Ag12SnGeS2O16 (I-4m2)

Ag12SnGeS2O16 was built from Ag6GeSO8 (I41/amd) by replacing 50% of the Ge by Sn in an ordered pattern.

Method
VASP relaxed the cell in r2SCAN, with PBE PAW potentials (O, S, Ge_d, Ag, Sn_d), a 520 eV cutoff, Gaussian smearing of 0.02 eV. That geometry also served for the hybrid HSE06 (VASP). A copy was also relaxed with PBEsol (VASP).

Computing times, on virtual CPUs of a shared Intel Xeon server
Method | k-points | One run
r2SCAN (VASP) | 3×3×3 | 5.7 min on 8 CPUs
PBEsol (VASP) | 3×3×3 | 8.5 min on 2 CPUs
SCAN (VASP) | 3×3×3 | 6.4 min on 6 CPUs
HSE06 (VASP) | 2×2×2 | 17 min on 16 CPUs
One run is the wall time to compute the 32-atom cell from scratch, at fixed geometry with those k-points, plus any analysis of its bands, orbitals and charges, which differs between methods.

The formation energy's elemental references include the S8 molecule. Optical values are for the mean permittivity over polarisations, from direct transitions, broadened by 0.1 eV or more, and lack excitons, local fields and phonons. They have a k-mesh of their own (4×4×4), which can leave them a few per cent off. In tests on transparent crystals, the index at 589 nm was typically 11% too high in PBEsol and 6% too high in r2SCAN.

Properties
Property | Method and value
Band gap (eV) | r2SCAN gives 0.00, HSE06 gives 0.64, PBEsol gives 0.00
Formation energy (eV/atom) | r2SCAN gives −0.842, PBEsol gives −0.742
Volume per atom (Å³) | r2SCAN gives 14.23, PBEsol gives 13.81
Reflectance at 589 nm (%) | r2SCAN gives 18.7, PBEsol gives 24.6

It has no band gap in r2SCAN.

Stability
At 0 K, the machine-learned potential MACE-MPA-0 finds no imaginary vibration at the zone centre.

Structure
{"space_group": "I-4m2 (No. 119)", "abc_angstrom": [7.027, 7.027, 18.442], "angles": [90, 90, 90], "sites": [["O", "8i", 0.2085, 0, 0.4465], ["O", "8i", 0, 0.2698, 0.1896], ["O", "8i", 0.1733, 0, 0.0459], ["O", "8i", 0.3275, 0, 0.2037], ["S", "2a", 0, 0, 0], ["S", "2d", 0.5, 0, 0.25], ["Sn", "2c", 0, 0.5, 0.25], ["Ge", "2b", 0, 0, 0.5], ["Ag", "4e", 0, 0, 0.2685], ["Ag", "4f", 0, 0.5, 0.0182], ["Ag", "16j", 0.2523, 0.2866, 0.1232]]}